Relaxed structures: TiNbCo3Al3

In TiNbCo3Al3, one Co atom in 12 was replaced by Mn or Ni. All runs used one cell of 32 atoms, in which the atoms and the lattice relaxed.

TiNbCo3Al3 (R-3m), relaxed in PBEsol (VASP):
{"group": "R-3m", "cell": {"a": 5.355, "c": 12.73}, "sites": [["Al", "9e", 0, 0.5, 0], ["Co", "9d", 0, 0.5, 0.5], ["Nb", "3b", 0, 0, 0.5], ["Ti", "3a", 0, 0, 0]]}

Mn substituting for Co in TiNbCo3Al3 (R-3m), 1 in 12, spin-polarized, relaxed in PBEsol (VASP):
{"group": "C2/m", "cell": {"a": 10.529, "b": 10.733, "c": 7.506, "beta": 91.48}, "sites": [["Al", "2c", 0, 0, 0.5], ["Al", "2d", 0, 0.5, 0.5], ["Al", "4e", 0.25, 0.25, 0], ["Al", "8j", 0.1252, 0.1247, 0.25], ["Al", "8j", 0.1275, 0.3731, 0.2523], ["Co", "2a", 0, 0, 0], ["Co", "4f", 0.25, 0.25, 0.5], ["Co", "8j", 0.1242, 0.1257, 0.7482], ["Co", "8j", 0.1248, 0.3756, 0.7502], ["Mn", "2b", 0, 0.5, 0], ["Nb", "4g", 0, 0.2496, 0], ["Nb", "4i", 0.2498, 0.5, 0.5014], ["Ti", "4h", 0, 0.2503, 0.5], ["Ti", "4i", 0.2437, 0, 0.9927]]}

Ni substituting for Co in TiNbCo3Al3 (R-3m), 1 in 12, spin-polarized, relaxed in PBEsol (VASP):
{"group": "C2/m", "cell": {"a": 10.523, "b": 10.743, "c": 7.479, "beta": 91.59}, "sites": [["Al", "2c", 0, 0, 0.5], ["Al", "2d", 0, 0.5, 0.5], ["Al", "4e", 0.25, 0.25, 0], ["Al", "8j", 0.1242, 0.3745, 0.2484], ["Al", "8j", 0.1263, 0.1249, 0.252], ["Co", "2a", 0, 0, 0], ["Co", "4f", 0.25, 0.25, 0.5], ["Co", "8j", 0.1247, 0.1251, 0.7493], ["Co", "8j", 0.1252, 0.3746, 0.7507], ["Nb", "4g", 0, 0.2458, 0], ["Nb", "4i", 0.2497, 0.5, 0.4975], ["Ni", "2b", 0, 0.5, 0], ["Ti", "4h", 0, 0.2507, 0.5], ["Ti", "4i", 0.2447, 0, 0.9965]]}
